Relaxed structures: WMoAl10

One point defect at a time was put into WMoAl10: Al vacancy (site 2 of 5); Al vacancy (site 4 of 5); Al vacancy (site 5 of 5). The perfect cell has 36 atoms. Its lattice was held, and the atoms relaxed.

WMoAl10 (P312), relaxed in PBEsol (VASP):
{"group": "P312", "cell": {"a": 4.878, "c": 8.83}, "sites": [["Al", "1a", 0, 0, 0], ["Al", "1b", 0, 0, 0.5], ["Al", "1d", "1/3", "2/3", 0.5], ["Al", "1e", "2/3", "1/3", 0], ["Al", "6l", 0.3383, 0.0002, 0.2496], ["Mo", "1c", "1/3", "2/3", 0], ["W", "1f", "2/3", "1/3", 0.5]]}

A neutral Al vacancy (site 2 of 5) in WMoAl10 (P312), 36-atom cell, relaxed in PBEsol (VASP):
{"group": "R32", "cell": {"a": 8.449, "c": 26.49}, "sites": [["Al", "3b", 0, 0, 0.5], ["Al", "6c", 0, 0, 0.1654], ["Al", "6c", 0, 0, 0.333], ["Al", "9d", 0, 0.6754, 0], ["Al", "9e", 0, 0.3366, 0.5], ["Al", "18f", 0.1075, 0.218, 0.92], ["Al", "18f", 0.1085, 0.8846, 0.2497], ["Al", "18f", 0.1086, 0.5539, 0.2503], ["Mo", "9d", 0, 0.3485, 0], ["W", "9e", 0, 0.6662, 0.5]]}

A neutral Al vacancy (site 4 of 5) in WMoAl10 (P312), 36-atom cell, relaxed in PBEsol (VASP):
{"group": "R32", "cell": {"a": 8.449, "c": 26.49}, "sites": [["Al", "6c", 0, 0, 0.167], ["Al", "9d", 0, 0.3361, 0], ["Al", "9d", 0, 0.6659, 0], ["Al", "9e", 0, 0.3213, 0.5], ["Al", "18f", 0.104, 0.8864, 0.4194], ["Al", "18f", 0.1079, 0.2206, 0.7499], ["Al", "18f", 0.1092, 0.8881, 0.0839], ["Mo", "9e", 0, 0.6505, 0.5], ["W", "3a", 0, 0, 0], ["W", "6c", 0, 0, 0.3345]]}

A neutral Al vacancy (site 5 of 5) in WMoAl10 (P312), 36-atom cell, relaxed in PBEsol (VASP):
35
Lattice="0 8.4488 0 7.3169 4.2244 0 2.439 4.2244 -8.8299" pbc="T T T"
Mo 4.84 11.326 -8.756
Al 9.75 14.096 -8.825
Al 4.08 7.053 -6.669
Al 6.51 8.453 -6.628
Al 4.057 9.87 -6.622
Al 8.921 9.865 -6.642
Al 6.495 11.27 -6.611
Al 4.068 12.695 -6.624
Al 8.968 12.654 -6.601
Al 6.524 14.091 -6.638
Al 8.959 15.503 -6.594
W 4.95 5.635 -4.492
Al 2.52 6.971 -4.356
Al 7.336 7.039 -4.412
Al 4.886 8.436 -4.415
W 2.455 9.832 -4.411
W 7.335 9.859 -4.415
Al 4.883 11.272 -4.41
Al 7.344 12.647 -4.383
Al 2.506 4.283 -4.317
Al 0.804 1.391 -2.205
Al 3.25 2.772 -2.198
Al 0.771 4.203 -2.211
Al 5.573 4.271 -2.222
Al 0.905 6.964 -2.189
Al 5.622 6.979 -2.232
Al 3.232 8.359 -2.182
Al 5.696 9.867 -2.206
Al 2.451 4.311 -0.1
Al 4.782 5.668 -0.062
Al 2.432 1.416 -0.008
Mo 4.871 2.837 0
Al 7.276 4.231 -0.025
Mo 7.291 7.043 0
Al 4.871 8.447 -0.001
